Relaxed structures: Sr2Mg6Sn3

Films of Sr2Mg6Sn3 with (10-10) faces were cut to different thicknesses. Each has the bulk's composition, and bare surfaces. Indices refer to the conventional cell of the ordered crystal (P-62m). The in-plane lattice was held at the bulk's, and all atoms relaxed.

Sr2Mg6Sn3 (P-62m), relaxed in PBEsol:
{"group": "P-62m", "cell": {"a": 8.613, "c": 4.711}, "sites": [["Mg", "3f", 0, 0.1988, 0], ["Mg", "3g", 0, 0.7156, 0.5], ["Sn", "3g", 0, 0.3815, 0.5], ["Sr", "2c", "1/3", "2/3", 0]]}

The (10-10) surface of Sr2Mg6Sn3 (P-62m), 7.5 Å film, relaxed in r2SCAN:
11
Lattice="4.7512 0 0 0 8.6825 0 0 0 18.6958" pbc="T T F"
Sn 2.376 2.555 6.471
Sr 0 0.157 7.045
Mg 2.376 5.329 7.521
Mg 0 3.536 7.675
Mg 2.376 2.088 9.348
Mg 0 6.076 9.348
Sn 2.376 7.755 9.348
Mg 0 3.536 11.021
Mg 2.376 5.329 11.175
Sr 0 0.157 11.651
Sn 2.376 2.555 12.225

The (10-10) surface of Sr2Mg6Sn3 (P-62m), 7.5 Å film, relaxed in PBEsol:
11
Lattice="4.7109 0 0 0 8.6125 0 0 0 18.6958" pbc="T T F"
Sn 2.355 2.509 6.469
Sr 0 0.143 7.072
Mg 2.355 5.317 7.469
Mg 0 3.497 7.688
Mg 2.355 2.087 9.348
Mg 0 6.02 9.348
Sn 2.355 7.717 9.348
Mg 0 3.497 11.007
Mg 2.355 5.317 11.227
Sr 0 0.143 11.624
Sn 2.355 2.509 12.227

The (10-10) surface of Sr2Mg6Sn3 (P-62m), 14.9 Å film, relaxed in r2SCAN:
22
Lattice="4.7512 0 0 0 8.6825 0 0 0 26.1546" pbc="T T F"
Sn 2.376 2.533 6.509
Sr 0 0.142 7.079
Mg 2.376 5.256 7.641
Mg 0 3.484 7.702
Sn 2.376 7.686 9.295
Mg 2.376 1.929 9.371
Mg 0 6.087 9.389
Mg 0 3.518 10.784
Mg 2.376 5.618 11.484
Sr 0 0.065 11.866
Sn 2.376 2.753 12.187
Sn 2.376 7.094 13.967
Sr 0 4.406 14.289
Mg 2.376 1.277 14.671
Mg 0 7.859 15.37
Mg 0 1.746 16.766
Mg 2.376 6.271 16.783
Sn 2.376 3.345 16.86
Mg 2.376 0.914 18.513
Mg 0 7.825 18.453
Sr 0 4.483 19.075
Sn 2.376 6.874 19.646

The (10-10) surface of Sr2Mg6Sn3 (P-62m), 14.9 Å film, relaxed in PBEsol:
22
Lattice="4.7109 0 0 0 8.6125 0 0 0 26.1546" pbc="T T F"
Sn 2.355 2.489 6.531
Sr 0 0.136 7.147
Mg 2.355 5.247 7.627
Mg 0 3.458 7.736
Sn 2.355 7.654 9.334
Mg 2.355 1.947 9.396
Mg 0 6.036 9.413
Mg 0 3.477 10.812
Mg 2.355 5.547 11.468
Sr 0 0.058 11.874
Sn 2.355 2.708 12.227
Sn 2.355 7.014 13.928
Sr 0 4.365 14.28
Mg 2.355 1.24 14.687
Mg 0 7.783 15.343
Mg 0 1.73 16.742
Sn 2.355 3.347 16.821
Mg 2.355 6.253 16.759
Mg 0 7.764 18.418
Mg 2.355 0.941 18.528
Sr 0 4.442 19.008
Sn 2.355 6.795 19.624

The (10-10) surface of Sr2Mg6Sn3 (P-62m), 22.4 Å film, relaxed in r2SCAN:
33
Lattice="4.7512 0 0 0 8.6825 0 0 0 33.6134" pbc="T T F"
Sn 2.376 2.521 6.47
Sr 0 0.129 7.034
Mg 2.376 5.252 7.596
Mg 0 3.481 7.653
Mg 2.376 1.92 9.329
Mg 0 6.077 9.349
Sn 2.376 7.677 9.256
Mg 0 3.515 10.754
Mg 2.376 5.607 11.452
Sr 0 0.036 11.827
Sn 2.376 2.724 12.137
Sn 2.376 7.081 13.95
Sr 0 4.373 14.29
Mg 2.376 1.277 14.641
Mg 0 7.831 15.325
Mg 0 1.74 16.807
Sn 2.376 3.296 16.807
Mg 2.376 6.2 16.807
Mg 0 7.831 18.289
Mg 2.376 1.277 18.972
Sr 0 4.373 19.324
Sn 2.376 7.081 19.663
Sn 2.376 2.724 21.476
Sr 0 0.036 21.786
Mg 2.376 5.607 22.161
Mg 0 3.515 22.86
Mg 2.376 1.92 24.285
Mg 0 6.077 24.265
Sn 2.376 7.677 24.357
Mg 0 3.481 25.961
Mg 2.376 5.252 26.017
Sr 0 0.129 26.579
Sn 2.376 2.521 27.144

The (10-10) surface of Sr2Mg6Sn3 (P-62m), 22.4 Å film, relaxed in PBEsol:
33
Lattice="4.7109 0 0 0 8.6125 0 0 0 33.6134" pbc="T T F"
Sn 2.355 2.483 6.523
Sr 0 0.128 7.138
Mg 2.355 5.246 7.619
Mg 0 3.46 7.717
Sn 2.355 7.65 9.331
Mg 2.355 1.941 9.385
Mg 0 6.03 9.406
Mg 0 3.474 10.809
Mg 2.355 5.538 11.467
Sr 0 0.034 11.869
Sn 2.355 2.682 12.206
Sn 2.355 7 13.941
Sr 0 4.328 14.311
Mg 2.355 1.243 14.686
Mg 0 7.757 15.328
Mg 0 1.727 16.807
Sn 2.355 3.296 16.807
Mg 2.355 6.175 16.807
Mg 0 7.757 18.286
Mg 2.355 1.243 18.927
Sr 0 4.328 19.302
Sn 2.355 7 19.672
Sn 2.355 2.682 21.408
Sr 0 0.034 21.744
Mg 2.355 5.538 22.146
Mg 0 3.474 22.805
Mg 2.355 1.941 24.229
Mg 0 6.03 24.208
Sn 2.355 7.65 24.283
Mg 0 3.46 25.897
Mg 2.355 5.246 25.994
Sr 0 0.128 26.476
Sn 2.355 2.483 27.091
